Relaxed structures: FeCoNi2

Biaxial strain was applied to FeCoNi2 in the (001) plane. Positive strain is tensile. Indices refer to the conventional cell of the ordered crystal (Cm). The atoms and the rest of the lattice relaxed, so that the only stress is the imposed one.

FeCoNi2 (Cm), +1% biaxial strain in the (001) plane, spin-polarized, relaxed in LDA (VASP):
{"group": "Cm", "cell": {"a": 8.127, "b": 2.439, "c": 4.232, "beta": 100.19}, "sites": [["Co", "2a", 0.4997, 0, 0.493], ["Fe", "2a", 0.2497, 0, 0.7541], ["Ni", "2a", 0.2514, 0.5, 0.255], ["Ni", "2a", 0.4992, 0.5, 0.9979]]}

FeCoNi2 (Cm), +2% biaxial strain in the (001) plane, spin-polarized, relaxed in LDA (VASP):
{"group": "Cm", "cell": {"a": 8.208, "b": 2.463, "c": 4.2, "beta": 101.01}, "sites": [["Co", "2a", 0.4999, 0, 0.507], ["Fe", "2a", 0.2506, 0.5, 0.2458], ["Ni", "2a", 0.001, 0, 0.0028], ["Ni", "2a", 0.2484, 0, 0.7444]]}

FeCoNi2 (Cm), +3% biaxial strain in the (001) plane, spin-polarized, relaxed in LDA (VASP):
{"group": "Cm", "cell": {"a": 8.289, "b": 2.487, "c": 4.17, "beta": 101.9}, "sites": [["Co", "2a", 0.0005, 0.5, 0.493], ["Fe", "2a", 0.249, 0, 0.7544], ["Ni", "2a", 0.2518, 0.5, 0.2563], ["Ni", "2a", 0.4987, 0.5, 0.9963]]}

FeCoNi2 (Cm), +3% biaxial strain in the (001) plane, other dimensions held, spin-polarized, relaxed in LDA (VASP):
{"group": "Cm", "cell": {"a": 8.288, "b": 2.487, "c": 4.267, "beta": 99.74}, "sites": [["Co", "2a", 0.0005, 0.5, 0.5078], ["Fe", "2a", 0.2503, 0.5, 0.2456], ["Ni", "2a", 0.0009, 0, 0.0022], ["Ni", "2a", 0.2484, 0, 0.7444]]}
